Relaxed structures: RuP2

In RuP2, every Ru atom was replaced by Fe or Os. Each began in the structure of RuP2, and the atoms and the lattice relaxed within its symmetry.

FeP2 (Pnnm), relaxed in PBEsol (VASP):
{"group": "Pnnm", "cell": {"a": 4.923, "b": 5.584, "c": 2.684}, "sites": [["Fe", "2a", 0, 0, 0], ["P", "4g", 0.1712, 0.3668, 0]]}

FeP2 (Pnnm), held on the lattice of RuP2, relaxed in PBEsol (VASP):
{"group": "Pnnm", "cell": {"a": 5.102, "b": 5.869, "c": 2.862}, "sites": [["Fe", "2a", 0, 0, 0], ["P", "4g", 0.1735, 0.3688, 0]]}
